Trigonal Sr3Cu2AgAs3 from first principles

This crystal was modelled from SrCuAs (P-6m2) by replacing 33.3% of the Cu by Ag in an ordered pattern.

We optimised the atoms and lattice with plane-wave r2SCAN, keeping the symmetry. For comparison we relaxed it with the hybrid HSE06 and PBEsol.

Computing times, on virtual CPUs of a shared AMD EPYC server
Method | k-points | One run
r2SCAN | 6×6×6 | 94 s on 1 CPU
PBEsol | 6×6×6 | 63 s on 1 CPU
r2SCAN+D3(BJ) | 6×6×6 | 63 s on 1 CPU
HSE06 | 6×6×6 | 88 s on 8 CPUs
One run is the wall time to compute the 9-atom cell from scratch, at fixed geometry with those k-points, plus any analysis of its bands, orbitals and charges, which differs between methods.

HSE06 tends to make a metal's bands too wide and its moments too large, so a GGA is often nearer to measurement. The density of states is a broadened average over interpolated bands, and can be 20% or more from the value at the Fermi level itself.

The crystal is trigonal (R32). Its primitive cell in JSON:
{"lattice_angstrom": [[4.3026, 0.0, 4.3818], [-2.1513, 3.7262, 4.3818], [-2.1513, -3.7262, 4.3818]], "species": ["Ag", "Cu", "Cu", "As", "As", "As", "Sr", "Sr", "Sr"], "fractional": [[0.1667, 0.5, 0.8333], [0.4994, 0.8327, 0.1661], [0.8339, 0.1673, 0.5006], [0.5165, 0.1502, 0.8333], [0.8168, 0.5, 0.1832], [0.1667, 0.8498, 0.4835], [0.9988, 0.0, 0.0012], [0.3346, 0.3321, 0.3333], [0.6667, 0.6679, 0.6654]]}

Property | Method and value
Formation energy (eV/atom) | r2SCAN gives −0.909, HSE06 gives −0.888, PBEsol gives −0.780
Volume per atom (Å³) | r2SCAN gives 23.42, HSE06 gives 23.67, PBEsol gives 22.71
Bulk modulus (GPa) | HSE06 gives 57, PBEsol gives 62
Density of states within 0.4 eV of E_F (states/eV per atom) | r2SCAN gives 0.18, HSE06 gives 0.09, PBEsol gives 0.23
Shear modulus (GPa) | HSE06 gives 37, PBEsol gives 38

It has no band gap in r2SCAN. It has none in HSE06 either.

At 0 K, r2SCAN finds no imaginary vibration at the zone centre.